Relaxed structures: Lu2V2O7

Hydrostatic pressure was applied to Lu2V2O7. The atoms and the lattice relaxed at each pressure.

Lu2V2O7 (Fd-3m), at 2 GPa, spin-polarized, relaxed in r2SCAN (VASP):
{"group": "Fd-3m", "origin": 2, "cell": {"a": 9.889}, "sites": [["Lu", "16c", 0, 0, 0], ["O", "8a", 0.125, 0.125, 0.125], ["O", "48f", 0.0821, 0.375, 0.875], ["V", "16d", 0, 0, 0.5]]}

Lu2V2O7 (Fd-3m), at 2 GPa, spin-polarized, relaxed in PBEsol (VASP):
{"group": "Fd-3m", "origin": 2, "cell": {"a": 9.843}, "sites": [["Lu", "16c", 0, 0, 0], ["O", "8a", 0.125, 0.125, 0.125], ["O", "48f", 0.0805, 0.375, 0.875], ["V", "16d", 0, 0, 0.5]]}

Lu2V2O7 (Fd-3m), at 4 GPa, spin-polarized, relaxed in r2SCAN (VASP):
{"group": "Fd-3m", "origin": 2, "cell": {"a": 9.86}, "sites": [["Lu", "16c", 0, 0, 0], ["O", "8a", 0.125, 0.125, 0.125], ["O", "48f", 0.0823, 0.375, 0.875], ["V", "16d", 0, 0, 0.5]]}

Lu2V2O7 (Fd-3m), at 4 GPa, spin-polarized, relaxed in PBEsol (VASP):
{"group": "Fd-3m", "origin": 2, "cell": {"a": 9.814}, "sites": [["Lu", "16c", 0, 0, 0], ["O", "8a", 0.125, 0.125, 0.125], ["O", "48f", 0.0808, 0.375, 0.875], ["V", "16d", 0, 0, 0.5]]}

Lu2V2O7 (Fd-3m), at 6 GPa, spin-polarized, relaxed in r2SCAN (VASP):
{"group": "Fd-3m", "origin": 2, "cell": {"a": 9.833}, "sites": [["Lu", "16c", 0, 0, 0], ["O", "8a", 0.125, 0.125, 0.125], ["O", "48f", 0.0824, 0.375, 0.875], ["V", "16d", 0, 0, 0.5]]}

Lu2V2O7 (Fd-3m), at 6 GPa, spin-polarized, relaxed in PBEsol (VASP):
{"group": "Fd-3m", "origin": 2, "cell": {"a": 9.786}, "sites": [["Lu", "16c", 0, 0, 0], ["O", "8a", 0.125, 0.125, 0.125], ["O", "48f", 0.0811, 0.375, 0.875], ["V", "16d", 0, 0, 0.5]]}

Lu2V2O7 (Fd-3m), at 8 GPa, spin-polarized, relaxed in r2SCAN (VASP):
{"group": "Fd-3m", "origin": 2, "cell": {"a": 9.807}, "sites": [["Lu", "16c", 0, 0, 0], ["O", "8a", 0.125, 0.125, 0.125], ["O", "48f", 0.0826, 0.375, 0.875], ["V", "16d", 0, 0, 0.5]]}

Lu2V2O7 (Fd-3m), at 8 GPa, spin-polarized, relaxed in PBEsol (VASP):
{"group": "Fd-3m", "origin": 2, "cell": {"a": 9.759}, "sites": [["Lu", "16c", 0, 0, 0], ["O", "8a", 0.125, 0.125, 0.125], ["O", "48f", 0.0813, 0.375, 0.875], ["V", "16d", 0, 0, 0.5]]}
